Tetragonal ScHf4N4 from first principles

The starting structure is a calculated one from the Alexandria database (agm006034965).

Method
The geometry is from r2SCAN (our DFT code, 500 eV cutoff) under symmetry constraints. Values from PBEsol (our DFT code) and the machine-learned potential PET-OMat-S follow a separate relaxation.

Computing times, on virtual CPUs of a shared Intel Xeon server
Method | k-points | One run
r2SCAN (our DFT code) | 8×8×8 | 2.5 min on 1 CPU
r2SCAN (VASP) | 8×8×8 | not given
PBEsol (our DFT code) | 8×8×8 | 88 s on 1 CPU
r2SCAN+D3(BJ)-ATM+SOC (our DFT code) | 8×8×8 | 2.7 min on 2 CPUs
OFR2 (VASP) | 8×8×8 | not given
MS-B86bl (VASP) | 8×8×8 | not given
HSE06 (our DFT code) | 8×8×8 | 76 s on 12 CPUs
PET-OMat-S | n/a | under 1 s on 1 CPU
One run is the wall time to compute the 9-atom cell from scratch, at fixed geometry with those k-points, plus any analysis of its bands, orbitals and charges, which differs between methods.

The density of states is a broadened average over interpolated bands, and can be 20% or more from the value at the Fermi level itself.

Structure
Tetragonal, I4/m (No. 87), with a = 7.185 Å, c = 4.496 Å
N 8h (0.303, 0.099, 0)
Sc 2a (0, 0, 0)
Hf 8h (0.190, 0.390, 0)

Stability
At 0 K, PBEsol finds no imaginary vibration at the zone centre.

Properties
Property | Method and value
Formation energy (eV/atom) | r2SCAN gives −1.759, PBEsol gives −1.753, PET-OMat-S gives −1.682
Volume per atom (Å³) | r2SCAN gives 12.89, PBEsol gives 12.67, PET-OMat-S gives 13.00
Bulk modulus (GPa) | PBEsol gives 223, PET-OMat-S gives 198
Density of states at E_F (states/eV per atom) | r2SCAN gives 0.32, PBEsol gives 0.33
Shear modulus (GPa) | PBEsol gives 142, PET-OMat-S gives 125
Debye temperature from elasticity (K) | PBEsol gives 490, PET-OMat-S gives 462
Highest phonon at Γ (cm⁻¹) | PBEsol gives 563, PET-OMat-S gives 545

It has no band gap in r2SCAN, and the states at the Fermi level are mainly Hf d and Sc d. It has none in HSE06 either.